Relaxed structures: RuNiGe2

Films of RuNiGe2 with (100) faces were cut to different thicknesses. Each has the bulk's composition, and bare surfaces. The in-plane lattice was held at the bulk's, and all atoms relaxed.

The (100) surface of RuNiGe2 (P21), 4.8 Å film, relaxed in PBE (GPAW):
8
Lattice="4.8269 0 0 0 4.8083 0 0 0 16.3662" pbc="T T F"
Ge 3.363 0.553 6.552
Ru 4.019 2.965 6.721
Ge 1.563 2.795 7.302
Ni 0.708 0.381 7.595
Ni 3.122 4.449 8.771
Ge 3.977 2.035 9.064
Ru 1.606 1.865 9.645
Ge 0.95 4.277 9.814

The (100) surface of RuNiGe2 (P21), 9.5 Å film, relaxed in PBE (GPAW):
16
Lattice="4.8269 0 0 0 4.8083 0 0 0 21.1187" pbc="T T F"
Ge 3.389 0.55 6.489
Ru 4.086 2.976 6.687
Ge 1.623 2.834 7.299
Ni 0.705 0.51 7.592
Ni 3.031 4.402 8.77
Ge 4.01 2.008 8.933
Ge 0.766 4.333 9.756
Ru 1.697 1.822 9.853
Ru 4.11 3.019 11.266
Ge 3.18 0.508 11.362
Ge 1.597 2.834 12.185
Ni 0.617 0.439 12.349
Ni 3.119 4.331 13.526
Ge 4.037 2.007 13.82
Ru 1.673 1.865 14.432
Ge 0.976 4.291 14.63

The (100) surface of RuNiGe2 (P21), 14.3 Å film, relaxed in PBE (GPAW):
24
Lattice="4.8269 0 0 0 4.8083 0 0 0 25.8713" pbc="T T F"
Ge 3.398 0.55 6.484
Ru 4.092 2.975 6.677
Ge 1.629 2.836 7.304
Ni 0.711 0.516 7.588
Ni 3.044 4.399 8.764
Ge 4.022 2.011 8.93
Ge 0.78 4.333 9.745
Ru 1.714 1.822 9.858
Ge 3.172 0.478 11.343
Ru 4.139 3.028 11.26
Ge 1.629 2.837 12.195
Ni 0.631 0.537 12.299
Ni 3.045 4.315 13.573
Ge 4.042 2.015 13.676
Ge 0.758 4.374 14.528
Ru 1.726 1.824 14.611
Ru 4.127 3.03 16.013
Ge 3.194 0.519 16.127
Ge 1.609 2.841 16.941
Ni 0.63 0.453 17.107
Ni 3.125 4.336 18.284
Ge 4.043 2.015 18.567
Ru 1.678 1.877 19.194
Ge 0.985 4.302 19.387
